Computed properties of Ti3Ru5RhAl3 (P4mm)

The starting structure is that of RuAl (Pm-3m), with 1/2 of the Al replaced by Ti and 1/6 of the Ru replaced by Rh in one ordered arrangement.

Method
We optimised the atoms and lattice with plane-wave PBE in VASP, keeping the symmetry. For comparison we relaxed it with the machine-learned potential PET-OMat-S.

Computing times, on virtual CPUs of a shared server
Method | k-points | One run
PBE (VASP) | 11×11×2 | 3.1 min on 6 CPUs
PET-OMat-S | n/a | under 1 s on 1 CPU
One run is the wall time to compute the 12-atom cell from scratch, at fixed geometry with those k-points, plus any analysis of its bands, orbitals and charges, which differs between methods.

The density of states is a broadened average over interpolated bands, and can be 20% or more from the value at the Fermi level itself. The k-mesh alone can make changes of about 3% in the density of states, so its trend here is hardly resolved.

Structure
The crystal is tetragonal (P4mm). Its primitive cell in extended XYZ format, in Å:
12
Lattice="3.0586 0 0 0 0 -3.0586 0 18.1226 0" pbc="T T T"
Al 0 11.992 0
Al 0 9.095 0
Al 0 3.112 0
Ti 0 18.112 0
Ti 0 14.987 0
Ti 0 6.09 0
Ru 1.529 16.623 -1.529
Ru 1.529 13.571 -1.529
Ru 1.529 10.561 -1.529
Ru 1.529 7.58 -1.529
Ru 1.529 4.527 -1.529
Rh 1.529 1.548 -1.529

Properties
Property | Method and value
Formation energy (eV/atom) | PBE gives −0.779, PET-OMat-S gives −0.774
Volume per atom (Å³) | PBE gives 14.13, PET-OMat-S gives 14.13
Bulk modulus (GPa) | PET-OMat-S gives 197
Density of states within 0.4 eV of E_F (states/eV per atom) | PBE gives 0.44

It has no band gap in PBE, and the states at the Fermi level are mainly Ru d.

Stability
At 0 K, PET-OMat-S finds no imaginary vibration in a supercell of 48 atoms.